Relaxed structures: Na2H2SbCl

Hydrostatic pressure was applied to Na2H2SbCl. The atoms and the lattice relaxed at each pressure.

Na2H2SbCl (Pm), unstable to distortion according to a learned potential, relaxed in PBE (VASP):
{"group": "Pm", "cell": {"a": 4.337, "b": 4.031, "c": 8.019, "beta": 93.79}, "sites": [["Cl", "1b", 0.2838, 0.5, 0.1246], ["H", "1a", 0.1074, 0, 0.6769], ["H", "1b", 0.7744, 0.5, 0.6216], ["Na", "1a", 0.8161, 0, 0.1933], ["Na", "1b", 0.2935, 0.5, 0.7949], ["Sb", "1a", 0.7248, 0, 0.5886]]}

Na2H2SbCl (Pm), at 1 GPa, relaxed in PBE (VASP):
{"group": "Pm", "cell": {"a": 4.639, "b": 4.011, "c": 6.708, "beta": 100.51}, "sites": [["Cl", "1b", 0.3517, 0.5, 0.1339], ["H", "1a", 0.9742, 0, 0.7976], ["H", "1b", 0.7528, 0.5, 0.616], ["Na", "1a", 0.9369, 0, 0.1527], ["Na", "1b", 0.2718, 0.5, 0.7305], ["Sb", "1a", 0.7126, 0, 0.5693]]}

Na2H2SbCl (Pm), at 2 GPa, relaxed in PBE (VASP):
{"group": "Pm", "cell": {"a": 4.558, "b": 3.976, "c": 6.577, "beta": 100.88}, "sites": [["Cl", "1b", 0.3566, 0.5, 0.1382], ["H", "1a", 0.984, 0, 0.7998], ["H", "1b", 0.7533, 0.5, 0.6187], ["Na", "1a", 0.9226, 0, 0.1458], ["Na", "1b", 0.2716, 0.5, 0.7289], ["Sb", "1a", 0.7118, 0, 0.5686]]}

Na2H2SbCl (Pm), at 3 GPa, relaxed in PBE (VASP):
{"group": "Pm", "cell": {"a": 4.507, "b": 3.951, "c": 6.443, "beta": 101.2}, "sites": [["Cl", "1b", 0.3535, 0.5, 0.1422], ["H", "1a", 0.998, 0, 0.8013], ["H", "1b", 0.7563, 0.5, 0.6224], ["Na", "1a", 0.9058, 0, 0.1384], ["Na", "1b", 0.2731, 0.5, 0.7263], ["Sb", "1a", 0.7133, 0, 0.5695]]}

Na2H2SbCl (Pm), at 4 GPa, relaxed in PBE (VASP):
{"group": "Pm", "cell": {"a": 4.491, "b": 3.936, "c": 6.277, "beta": 101.49}, "sites": [["Cl", "1b", 0.3412, 0.5, 0.1481], ["H", "1a", 0.0151, 0, 0.8019], ["H", "1b", 0.7603, 0.5, 0.627], ["Na", "1a", 0.8935, 0, 0.1319], ["Na", "1b", 0.2737, 0.5, 0.72], ["Sb", "1a", 0.7162, 0, 0.5711]]}
